Relaxed structures: Sc4CoCu3

In Sc4CoCu3, one Cu atom in 12 (site 1 of 2) was replaced by Zn or Au. All runs used one cell of 32 atoms, in which the atoms and the lattice relaxed.

Sc4CoCu3 (P4/mmm), spin-polarized, relaxed in r2SCAN:
{"group": "P4/mmm", "cell": {"a": 3.205, "c": 12.956}, "sites": [["Co", "1c", 0.5, 0.5, 0], ["Cu", "1d", 0.5, 0.5, 0.5], ["Cu", "2h", 0.5, 0.5, 0.2463], ["Sc", "2g", 0, 0, 0.1179], ["Sc", "2g", 0, 0, 0.374]]}

Sc4CoCu3 (P4/mmm), spin-polarized, relaxed in r2SCAN+rVV10:
{"group": "P4/mmm", "cell": {"a": 3.192, "c": 12.909}, "sites": [["Co", "1c", 0.5, 0.5, 0], ["Cu", "1d", 0.5, 0.5, 0.5], ["Cu", "2h", 0.5, 0.5, 0.2462], ["Sc", "2g", 0, 0, 0.118], ["Sc", "2g", 0, 0, 0.3739]]}

Zn substituting for Cu (site 1 of 2) in Sc4CoCu3 (P4/mmm), 1 in 12, spin-polarized, relaxed in r2SCAN:
{"group": "I4/mmm", "cell": {"a": 6.429, "c": 25.904}, "sites": [["Co", "4d", 0, 0.5, 0.25], ["Co", "4e", 0, 0, 0.2498], ["Cu", "2a", 0, 0, 0], ["Cu", "4c", 0, 0.5, 0], ["Cu", "4e", 0, 0, 0.1276], ["Cu", "4e", 0, 0, 0.3742], ["Cu", "8g", 0, 0.5, 0.1272], ["Sc", "16m", 0.2479, 0.2479, 0.0635], ["Sc", "16m", 0.2497, 0.2497, 0.3089], ["Zn", "2b", 0, 0, 0.5]]}

Zn substituting for Cu (site 1 of 2) in Sc4CoCu3 (P4/mmm), 1 in 12, spin-polarized, relaxed in PBEsol:
{"group": "I4/mmm", "cell": {"a": 6.322, "c": 25.837}, "sites": [["Co", "4d", 0, 0.5, 0.25], ["Co", "4e", 0, 0, 0.2496], ["Cu", "2a", 0, 0, 0], ["Cu", "4c", 0, 0.5, 0], ["Cu", "4e", 0, 0, 0.1281], ["Cu", "4e", 0, 0, 0.3739], ["Cu", "8g", 0, 0.5, 0.1275], ["Sc", "16m", 0.2481, 0.2481, 0.0641], ["Sc", "16m", 0.2495, 0.2495, 0.3083], ["Zn", "2b", 0, 0, 0.5]]}

Zn substituting for Cu (site 1 of 2) in Sc4CoCu3 (P4/mmm), 1 in 12, spin-polarized, relaxed in r2SCAN+rVV10:
{"group": "I4/mmm", "cell": {"a": 6.405, "c": 25.81}, "sites": [["Co", "4d", 0, 0.5, 0.25], ["Co", "4e", 0, 0, 0.2497], ["Cu", "2a", 0, 0, 0], ["Cu", "4c", 0, 0.5, 0], ["Cu", "4e", 0, 0, 0.1277], ["Cu", "4e", 0, 0, 0.3741], ["Cu", "8g", 0, 0.5, 0.1272], ["Sc", "16m", 0.2479, 0.2479, 0.0636], ["Sc", "16m", 0.2497, 0.2497, 0.3089], ["Zn", "2b", 0, 0, 0.5]]}

Au substituting for Cu (site 1 of 2) in Sc4CoCu3 (P4/mmm), 1 in 12, spin-polarized, relaxed in r2SCAN:
{"group": "I4/mmm", "cell": {"a": 6.421, "c": 26.071}, "sites": [["Au", "2b", 0, 0, 0.5], ["Co", "4d", 0, 0.5, 0.25], ["Co", "4e", 0, 0, 0.2496], ["Cu", "2a", 0, 0, 0], ["Cu", "4c", 0, 0.5, 0], ["Cu", "4e", 0, 0, 0.1285], ["Cu", "4e", 0, 0, 0.372], ["Cu", "8g", 0, 0.5, 0.1272], ["Sc", "16m", 0.2465, 0.2465, 0.0644], ["Sc", "16m", 0.2495, 0.2495, 0.3085]]}

Au substituting for Cu (site 1 of 2) in Sc4CoCu3 (P4/mmm), 1 in 12, spin-polarized, relaxed in PBEsol:
{"group": "I4/mmm", "cell": {"a": 6.31, "c": 26.041}, "sites": [["Au", "2b", 0, 0, 0.5], ["Co", "4d", 0, 0.5, 0.25], ["Co", "4e", 0, 0, 0.2493], ["Cu", "2a", 0, 0, 0], ["Cu", "4c", 0, 0.5, 0], ["Cu", "4e", 0, 0, 0.1291], ["Cu", "4e", 0, 0, 0.3722], ["Cu", "8g", 0, 0.5, 0.1277], ["Sc", "16m", 0.2465, 0.2465, 0.065], ["Sc", "16m", 0.2493, 0.2493, 0.3079]]}

Au substituting for Cu (site 1 of 2) in Sc4CoCu3 (P4/mmm), 1 in 12, spin-polarized, relaxed in r2SCAN+rVV10:
{"group": "I4/mmm", "cell": {"a": 6.396, "c": 25.979}, "sites": [["Au", "2b", 0, 0, 0.5], ["Co", "4d", 0, 0.5, 0.25], ["Co", "4e", 0, 0, 0.2495], ["Cu", "2a", 0, 0, 0], ["Cu", "4c", 0, 0.5, 0], ["Cu", "4e", 0, 0, 0.1286], ["Cu", "4e", 0, 0, 0.3721], ["Cu", "8g", 0, 0.5, 0.1273], ["Sc", "16m", 0.2464, 0.2464, 0.0644], ["Sc", "16m", 0.2495, 0.2495, 0.3086]]}
